Relaxed structures: Al3PSb2

In Al3PSb2, every Sb atom was replaced by N or Bi. Each began in the structure of Al3PSb2, and the atoms and the lattice relaxed within its symmetry.

Al3PSb2 (P3m1), relaxed in LDA (GPAW):
{"group": "P3m1", "cell": {"a": 4.154, "c": 10.214}, "sites": [["Al", "1a", 0, 0, 0.0201], ["Al", "1b", "1/3", "2/3", 0.3145], ["Al", "1c", "2/3", "1/3", 0.6674], ["P", "1a", 0, 0, 0.2511], ["Sb", "1b", "1/3", "2/3", 0.5724], ["Sb", "1c", "2/3", "1/3", 0.9245]]}

Al3PSb2 (P3m1), relaxed in vdW-DF3-opt1 (Quantum ESPRESSO):
{"group": "P3m1", "cell": {"a": 4.192, "c": 10.307}, "sites": [["Al", "1a", 0, 0, 0.0201], ["Al", "1b", "1/3", "2/3", 0.3145], ["Al", "1c", "2/3", "1/3", 0.6674], ["P", "1a", 0, 0, 0.2507], ["Sb", "1b", "1/3", "2/3", 0.5726], ["Sb", "1c", "2/3", "1/3", 0.9247]]}

Al3PSb2 (P3m1), relaxed in r2SCAN+D3(BJ)-ATM (our DFT code):
{"group": "P3m1", "cell": {"a": 4.184, "c": 10.291}, "sites": [["Al", "1a", 0, 0, 0.0204], ["Al", "1b", "1/3", "2/3", 0.3145], ["Al", "1c", "2/3", "1/3", 0.6674], ["P", "1a", 0, 0, 0.2507], ["Sb", "1b", "1/3", "2/3", 0.5724], ["Sb", "1c", "2/3", "1/3", 0.9246]]}

Al3PN2 (P3m1), relaxed in r2SCAN (our DFT code):
{"group": "P3m1", "cell": {"a": 3.316, "c": 8.367}, "sites": [["Al", "1a", 0, 0, 0.9635], ["Al", "1b", "1/3", "2/3", 0.3761], ["Al", "1c", "2/3", "1/3", 0.6694], ["N", "1b", "1/3", "2/3", 0.6026], ["N", "1c", "2/3", "1/3", 0.8958], ["P", "1a", 0, 0, 0.2426]]}

Al3PBi2 (P3m1), relaxed in PBEsol (our DFT code):
{"group": "P3m1", "cell": {"a": 4.27, "c": 10.536}, "sites": [["Al", "1a", 0, 0, 0.0261], ["Al", "1b", "1/3", "2/3", 0.3093], ["Al", "1c", "2/3", "1/3", 0.6678], ["Bi", "1b", "1/3", "2/3", 0.5692], ["Bi", "1c", "2/3", "1/3", 0.9263], ["P", "1a", 0, 0, 0.2514]]}

Al3PBi2 (P3m1), relaxed in LDA (GPAW):
{"group": "P3m1", "cell": {"a": 4.235, "c": 10.44}, "sites": [["Al", "1a", 0, 0, 0.0253], ["Al", "1b", "1/3", "2/3", 0.3099], ["Al", "1c", "2/3", "1/3", 0.6678], ["Bi", "1b", "1/3", "2/3", 0.5696], ["Bi", "1c", "2/3", "1/3", 0.9261], ["P", "1a", 0, 0, 0.2513]]}

Al3PBi2 (P3m1), relaxed in vdW-DF3-opt1 (Quantum ESPRESSO):
{"group": "P3m1", "cell": {"a": 4.275, "c": 10.548}, "sites": [["Al", "1a", 0, 0, 0.0256], ["Al", "1b", "1/3", "2/3", 0.3098], ["Al", "1c", "2/3", "1/3", 0.6678], ["Bi", "1b", "1/3", "2/3", 0.5696], ["Bi", "1c", "2/3", "1/3", 0.9263], ["P", "1a", 0, 0, 0.2509]]}

Al3PBi2 (P3m1), relaxed in r2SCAN+D3(BJ)-ATM (our DFT code):
{"group": "P3m1", "cell": {"a": 4.263, "c": 10.514}, "sites": [["Al", "1a", 0, 0, 0.0251], ["Al", "1b", "1/3", "2/3", 0.3104], ["Al", "1c", "2/3", "1/3", 0.6677], ["Bi", "1b", "1/3", "2/3", 0.5699], ["Bi", "1c", "2/3", "1/3", 0.9262], ["P", "1a", 0, 0, 0.2506]]}

Al3PBi2 (P3m1), held on the lattice of Al3PSb2, relaxed in r2SCAN (our DFT code):
{"group": "P3m1", "cell": {"a": 4.201, "c": 10.325}, "sites": [["Al", "1a", 0, 0, 0.0255], ["Al", "1b", "1/3", "2/3", 0.3095], ["Al", "1c", "2/3", "1/3", 0.6676], ["Bi", "1b", "1/3", "2/3", 0.5692], ["Bi", "1c", "2/3", "1/3", 0.9259], ["P", "1a", 0, 0, 0.2522]]}

Al3PBi2 (P3m1), held on the lattice of Al3PSb2, relaxed in PBEsol (our DFT code):
{"group": "P3m1", "cell": {"a": 4.188, "c": 10.295}, "sites": [["Al", "1a", 0, 0, 0.0268], ["Al", "1b", "1/3", "2/3", 0.3079], ["Al", "1c", "2/3", "1/3", 0.6676], ["Bi", "1b", "1/3", "2/3", 0.568], ["Bi", "1c", "2/3", "1/3", 0.926], ["P", "1a", 0, 0, 0.2537]]}
